Relaxed structures: Ba2Ag4In3Ga

A uniaxial stress strained Ba2Ag4In3Ga along [110]. Positive strain is tensile. The atoms and the rest of the lattice relaxed, so that the only stress is the imposed one.

Ba2Ag4In3Ga (P-4m2), relaxed in r2SCAN (VASP):
{"group": "P-4m2", "cell": {"a": 4.8, "c": 11.392}, "sites": [["Ag", "1a", 0, 0, 0], ["Ag", "1b", 0.5, 0.5, 0], ["Ag", "2g", 0, 0.5, 0.6254], ["Ba", "2g", 0, 0.5, 0.2541], ["Ga", "1d", 0, 0, 0.5], ["In", "1c", 0.5, 0.5, 0.5], ["In", "2g", 0, 0.5, 0.8747]]}

Ba2Ag4In3Ga (P-4m2), -1% uniaxial strain along [110], relaxed in r2SCAN (VASP):
{"group": "C222", "cell": {"a": 6.72, "b": 6.82, "c": 11.435}, "sites": [["Ag", "2a", 0, 0, 0], ["Ag", "2b", 0, 0.5, 0], ["Ag", "4k", 0.25, 0.25, 0.6256], ["Ba", "4k", 0.25, 0.25, 0.2541], ["Ga", "2d", 0, 0, 0.5], ["In", "2c", 0, 0.5, 0.5], ["In", "4k", 0.25, 0.25, 0.8744]]}

Ba2Ag4In3Ga (P-4m2), -1% uniaxial strain along [110], relaxed in PBEsol (VASP):
{"group": "C222", "cell": {"a": 6.629, "b": 6.72, "c": 11.306}, "sites": [["Ag", "2a", 0, 0, 0], ["Ag", "2b", 0, 0.5, 0], ["Ag", "4k", 0.25, 0.25, 0.6263], ["Ba", "4k", 0.25, 0.25, 0.254], ["Ga", "2d", 0, 0, 0.5], ["In", "2c", 0, 0.5, 0.5], ["In", "4k", 0.25, 0.25, 0.8725]]}

Ba2Ag4In3Ga (P-4m2), -0.5% uniaxial strain along [110], relaxed in r2SCAN (VASP):
{"group": "C222", "cell": {"a": 6.754, "b": 6.805, "c": 11.413}, "sites": [["Ag", "2a", 0, 0, 0], ["Ag", "2b", 0, 0.5, 0], ["Ag", "4k", 0.25, 0.25, 0.6255], ["Ba", "4k", 0.25, 0.25, 0.2541], ["Ga", "2d", 0, 0, 0.5], ["In", "2c", 0, 0.5, 0.5], ["In", "4k", 0.25, 0.25, 0.8746]]}

Ba2Ag4In3Ga (P-4m2), -0.5% uniaxial strain along [110], relaxed in PBEsol (VASP):
{"group": "C222", "cell": {"a": 6.662, "b": 6.723, "c": 11.262}, "sites": [["Ag", "2a", 0, 0, 0], ["Ag", "2b", 0, 0.5, 0], ["Ag", "4k", 0.25, 0.25, 0.626], ["Ba", "4k", 0.25, 0.25, 0.2539], ["Ga", "2d", 0, 0, 0.5], ["In", "2c", 0, 0.5, 0.5], ["In", "4k", 0.25, 0.25, 0.8729]]}

Ba2Ag4In3Ga (P-4m2), +0.5% uniaxial strain along [110], relaxed in r2SCAN (VASP):
{"group": "C222", "cell": {"a": 6.773, "b": 6.822, "c": 11.371}, "sites": [["Ag", "2a", 0, 0, 0], ["Ag", "2b", 0, 0.5, 0], ["Ag", "4k", 0.25, 0.25, 0.3748], ["Ba", "4k", 0.25, 0.25, 0.7459], ["Ga", "2d", 0, 0, 0.5], ["In", "2c", 0, 0.5, 0.5], ["In", "4k", 0.25, 0.25, 0.1251]]}

Ba2Ag4In3Ga (P-4m2), +0.5% uniaxial strain along [110], relaxed in PBEsol (VASP):
{"group": "C222", "cell": {"a": 6.683, "b": 6.729, "c": 11.227}, "sites": [["Ag", "2a", 0, 0, 0], ["Ag", "2b", 0, 0.5, 0], ["Ag", "4k", 0.25, 0.25, 0.3743], ["Ba", "4k", 0.25, 0.25, 0.746], ["Ga", "2d", 0, 0, 0.5], ["In", "2c", 0, 0.5, 0.5], ["In", "4k", 0.25, 0.25, 0.1269]]}

Ba2Ag4In3Ga (P-4m2), +1% uniaxial strain along [110], relaxed in r2SCAN (VASP):
{"group": "C222", "cell": {"a": 6.758, "b": 6.856, "c": 11.35}, "sites": [["Ag", "2a", 0, 0, 0], ["Ag", "2b", 0, 0.5, 0], ["Ag", "4k", 0.25, 0.25, 0.3749], ["Ba", "4k", 0.25, 0.25, 0.7459], ["Ga", "2d", 0, 0, 0.5], ["In", "2c", 0, 0.5, 0.5], ["In", "4k", 0.25, 0.25, 0.125]]}

Ba2Ag4In3Ga (P-4m2), +1% uniaxial strain along [110], relaxed in PBEsol (VASP):
{"group": "C222", "cell": {"a": 6.67, "b": 6.763, "c": 11.2}, "sites": [["Ag", "2a", 0, 0, 0], ["Ag", "2b", 0, 0.5, 0], ["Ag", "4k", 0.25, 0.25, 0.3746], ["Ba", "4k", 0.25, 0.25, 0.746], ["Ga", "2d", 0, 0, 0.5], ["In", "2c", 0, 0.5, 0.5], ["In", "4k", 0.25, 0.25, 0.1268]]}

Ba2Ag4In3Ga (P-4m2), +1% uniaxial strain along [110], other dimensions held, relaxed in r2SCAN (VASP):
{"group": "C222", "cell": {"a": 6.788, "b": 6.856, "c": 11.393}, "sites": [["Ag", "2a", 0, 0, 0], ["Ag", "2b", 0, 0.5, 0], ["Ag", "4k", 0.25, 0.25, 0.375], ["Ba", "4k", 0.25, 0.25, 0.7459], ["Ga", "2d", 0, 0, 0.5], ["In", "2c", 0, 0.5, 0.5], ["In", "4k", 0.25, 0.25, 0.1248]]}

Ba2Ag4In3Ga (P-4m2), +1% uniaxial strain along [110], other dimensions held, relaxed in PBEsol (VASP):
{"group": "C222", "cell": {"a": 6.696, "b": 6.763, "c": 11.253}, "sites": [["Ag", "2a", 0, 0, 0], ["Ag", "2b", 0, 0.5, 0], ["Ag", "4k", 0.25, 0.25, 0.3745], ["Ba", "4k", 0.25, 0.25, 0.7461], ["Ga", "2d", 0, 0, 0.5], ["In", "2c", 0, 0.5, 0.5], ["In", "4k", 0.25, 0.25, 0.1266]]}
